Relaxed structures: Zr2SeS

The Se and S atoms of Zr2SeS were arranged in different patterns on the sites that they share. All patterns used one cell of 16 atoms with 8 of these sites, and the atoms and the lattice relaxed.

Zr2SeS (C2/c), relaxed in PBEsol (Quantum ESPRESSO):
{"group": "C2/c", "cell": {"a": 7.22, "b": 11.333, "c": 5.106, "beta": 134.96}, "sites": [["S", "4e", 0, 0.102, 0.25], ["Se", "4e", 0, 0.4079, 0.75], ["Zr", "4e", 0, 0.1581, 0.75], ["Zr", "4e", 0, 0.3366, 0.25]]}

Zr2SeS (P21/m), relaxed in PBEsol (Quantum ESPRESSO):
{"group": "P2_1/m", "cell": {"a": 5.596, "b": 3.596, "c": 7.349, "beta": 90.46}, "sites": [["S", "2e", 0.2054, 0.75, 0.3752], ["Se", "2e", 0.1961, 0.75, 0.8763], ["Zr", "2e", 0.3158, 0.25, 0.6099], ["Zr", "2e", 0.3177, 0.25, 0.1421]]}
